Relaxed structures: PtAu3

Superlattices of PtAu3 and PtCu3 were built with (11-20) interfaces. Each has n planes of Au and then n of Cu, and n was varied. Indices refer to the conventional cell of the ordered crystal (R-3m). On the cubic axes of the simpler crystal in which Pt and Au aren't told apart, (11-20) is of the type {110}. Each stands free: its atoms and lattice relaxed, so the two kinds of layer share one in-plane lattice. The two pure crystals are given unstrained, in the same structure.

PtAu3 (R-3m), relaxed in r2SCAN (VASP):
{"group": "R-3m", "cell": {"a": 2.877, "c": 28.311}, "sites": [["Au", "3b", 0, 0, 0.5], ["Au", "6c", 0, 0, 0.2514], ["Pt", "3a", 0, 0, 0]]}

PtAu3 (R-3m), relaxed in PBEsol (VASP):
{"group": "R-3m", "cell": {"a": 2.85, "c": 28.008}, "sites": [["Au", "3b", 0, 0, 0.5], ["Au", "6c", 0, 0, 0.2513], ["Pt", "3a", 0, 0, 0]]}

Pt2Cu3Au3 (P2/m), 1 + 1 superlattice, relaxed in PBEsol (VASP):
{"group": "P2/m", "cell": {"a": 4.662, "b": 2.765, "c": 9.197, "beta": 102.99}, "sites": [["Au", "1f", 0, 0.5, 0.5], ["Au", "2n", 0.2807, 0.5, 0.26], ["Cu", "1g", 0.5, 0, 0.5], ["Cu", "2m", 0.2311, 0, 0.7552], ["Pt", "1a", 0, 0, 0], ["Pt", "1e", 0.5, 0.5, 0]]}

Pt2Cu3Au3 (P2/c), 2 + 2 superlattice, relaxed in PBEsol (VASP):
{"group": "P2/c", "cell": {"a": 9.147, "b": 5.496, "c": 4.709, "beta": 101.21}, "sites": [["Au", "2f", 0.5, 0.1528, 0.25], ["Au", "4g", 0.2564, 0.1441, 0.5176], ["Cu", "2f", 0.5, 0.3821, 0.75], ["Cu", "4g", 0.2481, 0.3787, 0.0083], ["Pt", "2e", 0, 0.127, 0.75], ["Pt", "2e", 0, 0.3801, 0.25]]}

PtCu3 (R-3m), relaxed in r2SCAN (VASP):
{"group": "R-3m", "cell": {"a": 2.649, "c": 25.15}, "sites": [["Cu", "3b", 0, 0, 0.5], ["Cu", "6c", 0, 0, 0.2459], ["Pt", "3a", 0, 0, 0]]}
